Relaxed structures: LiC6

Films of LiC6 with (10-10) faces were cut to different thicknesses. Each has the bulk's composition, and bare surfaces. The in-plane lattice was held at the bulk's, and all atoms relaxed.

The (10-10) surface of LiC6 (P6/mmm), 7.5 Å film, relaxed in PBEsol:
14
Lattice="4.3099 0 0 0 3.6492 0 0 0 19.2228" pbc="T T F"
C 1.509 1.825 6.56
C 2.801 1.825 6.56
Li 2.155 0 7.482
C 0.704 1.825 7.742
C 3.606 1.825 7.742
C 1.442 1.825 8.987
C 2.868 1.825 8.987
C 0.713 1.825 10.236
C 3.597 1.825 10.236
C 1.451 1.825 11.481
C 2.859 1.825 11.481
Li 0 0 11.741
C 0.646 1.825 12.662
C 3.664 1.825 12.662

The (10-10) surface of LiC6 (P6/mmm), 7.5 Å film, relaxed in r2SCAN:
14
Lattice="4.3064 0 0 0 3.6679 0 0 0 19.2228" pbc="T T F"
C 1.509 1.834 6.559
C 2.798 1.834 6.559
Li 2.153 0 7.451
C 0.704 1.834 7.744
C 3.602 1.834 7.744
C 1.441 1.834 8.987
C 2.865 1.834 8.987
C 0.712 1.834 10.236
C 3.595 1.834 10.236
C 1.449 1.834 11.479
C 2.857 1.834 11.479
Li 0 0 11.772
C 0.644 1.834 12.663
C 3.662 1.834 12.663

The (10-10) surface of LiC6 (P6/mmm), 11.2 Å film, relaxed in r2SCAN:
21
Lattice="4.3064 0 0 0 3.6679 0 0 0 22.9552" pbc="T T F"
C 1.508 1.834 6.569
C 2.798 1.834 6.569
Li 2.153 0 7.417
C 0.707 1.834 7.743
C 3.599 1.834 7.743
C 1.441 1.834 8.992
C 2.866 1.834 8.992
C 0.72 1.834 10.233
C 3.587 1.834 10.233
Li 0 0 11.478
C 1.442 1.834 11.478
C 2.864 1.834 11.478
C 0.72 1.834 12.723
C 3.587 1.834 12.723
C 1.441 1.834 13.963
C 2.866 1.834 13.963
C 0.707 1.834 15.212
C 3.599 1.834 15.212
Li 2.153 0 15.538
C 1.508 1.834 16.386
C 2.798 1.834 16.386

The (10-10) surface of LiC6 (P6/mmm), 14.9 Å film, relaxed in r2SCAN:
28
Lattice="4.3064 0 0 0 3.6679 0 0 0 26.6877" pbc="T T F"
C 1.51 1.834 6.57
C 2.796 1.834 6.57
Li 2.153 0 7.447
C 0.706 1.834 7.743
C 3.601 1.834 7.743
C 1.44 1.834 8.99
C 2.866 1.834 8.99
C 0.72 1.834 10.235
C 3.586 1.834 10.235
Li 0 0 11.455
C 1.438 1.834 11.478
C 2.868 1.834 11.478
C 0.718 1.834 12.725
C 3.589 1.834 12.725
C 1.435 1.834 13.962
C 2.871 1.834 13.962
Li 2.153 0 15.233
C 0.715 1.834 15.21
C 3.591 1.834 15.21
C 1.433 1.834 16.453
C 2.873 1.834 16.453
C 0.713 1.834 17.697
C 3.593 1.834 17.697
C 1.448 1.834 18.945
C 2.859 1.834 18.945
Li 0 0 19.241
C 0.643 1.834 20.118
C 3.663 1.834 20.118
